Relaxed structures: SrCuAsF

Films of SrCuAsF were cut with (100) or (101) faces. Each has the bulk's composition, and bare surfaces. Indices refer to the conventional cell of the ordered crystal (P4/nmm). The in-plane lattice was held at the bulk's, and all atoms relaxed.

SrCuAsF (P4/nmm), relaxed in PBEsol (Quantum ESPRESSO):
{"group": "P4/nmm", "origin": 2, "cell": {"a": 4.079, "c": 8.471}, "sites": [["As", "2c", 0.25, 0.25, 0.1537], ["Cu", "2a", 0.25, 0.75, 0], ["F", "2b", 0.25, 0.75, 0.5], ["Sr", "2c", 0.25, 0.25, 0.6636]]}

The (100) surface of SrCuAsF (P4/nmm), 10.2 Å film, relaxed in r2SCAN (VASP):
20
Lattice="4.1042 0 0 0 8.634 0 0 0 21.1586" pbc="T T F"
F 2.052 4.623 6.335
As 0 0.874 6.441
Sr 0 5.871 6.568
Cu 2.052 8.62 6.753
Sr 2.052 2.929 8.338
F 0 4.309 8.395
As 2.052 7.252 8.633
Cu 0 8.62 8.792
Cu 2.052 0.116 10.579
As 0 1.585 10.579
F 2.052 4.276 10.579
Sr 0 5.54 10.579
Cu 0 8.62 12.367
As 2.052 7.252 12.525
Sr 2.052 2.929 12.821
F 0 4.309 12.764
Cu 2.052 8.62 14.405
Sr 0 5.871 14.591
As 0 0.874 14.718
F 2.052 4.623 14.823

The (100) surface of SrCuAsF (P4/nmm), 10.2 Å film, relaxed in PBEsol (Quantum ESPRESSO):
20
Lattice="4.0794 0 0 0 8.4715 0 0 0 21.1586" pbc="T T F"
F 2.04 4.543 6.345
As 0 0.874 6.458
Sr 0 5.763 6.586
Cu 2.04 8.433 6.758
Sr 2.04 2.867 8.342
F 0 4.225 8.399
As 2.04 7.095 8.655
Cu 0 8.464 8.801
Cu 2.04 0.13 10.579
As 0 1.593 10.579
F 2.04 4.196 10.579
Sr 0 5.429 10.579
Cu 0 8.464 12.357
As 2.04 7.095 12.504
Sr 2.04 2.867 12.817
F 0 4.225 12.76
Cu 2.04 8.433 14.4
Sr 0 5.763 14.573
As 0 0.874 14.7
F 2.04 4.543 14.814

The (101) surface of SrCuAsF (P4/nmm), 11.0 Å film, relaxed in r2SCAN (VASP):
24
Lattice="9.5597 0 0 0 4.1042 0 0 0 23.3907" pbc="T T F"
Sr 1.665 0 6.714
F 2.826 2.052 6.969
As 8.961 2.052 7.396
Cu 7.837 0 7.455
As 5.659 0 8.422
Cu 6.864 2.052 8.668
F 2.129 0 9.015
Sr 3.425 2.052 9.523
Sr 9.481 0 10.185
Cu 5.877 0 10.826
F 1.225 2.052 10.767
As 7.114 2.052 11.197
As 3.908 0 12.194
F 0.237 0 12.624
Cu 5.144 2.052 12.565
Sr 1.54 2.052 13.206
Sr 7.596 0 13.868
F 8.893 2.052 14.376
Cu 4.158 0 14.722
As 5.363 2.052 14.969
Cu 3.184 2.052 15.936
As 2.061 0 15.994
F 8.195 0 16.421
Sr 9.356 2.052 16.677

The (101) surface of SrCuAsF (P4/nmm), 11.0 Å film, relaxed in PBEsol (Quantum ESPRESSO):
24
Lattice="9.4025 0 0 0 4.0794 0 0 0 23.3907" pbc="T T F"
Sr 1.742 0 6.759
F 2.872 2.04 6.994
As 8.903 2.04 7.409
Cu 7.771 0 7.465
As 5.591 0 8.444
Cu 6.811 2.04 8.656
F 2.142 0 9.043
Sr 3.419 2.04 9.565
Sr 9.35 0 10.185
Cu 5.775 0 10.846
F 1.226 2.04 10.78
As 7.019 2.04 11.168
As 3.821 0 12.223
Cu 5.066 2.04 12.545
F 0.212 0 12.61
Sr 1.491 2.04 13.206
Sr 7.421 0 13.825
F 8.698 2.04 14.347
Cu 4.029 0 14.734
As 5.249 2.04 14.947
Cu 3.069 2.04 15.926
As 1.938 0 15.982
F 7.968 0 16.397
Sr 9.099 2.04 16.631
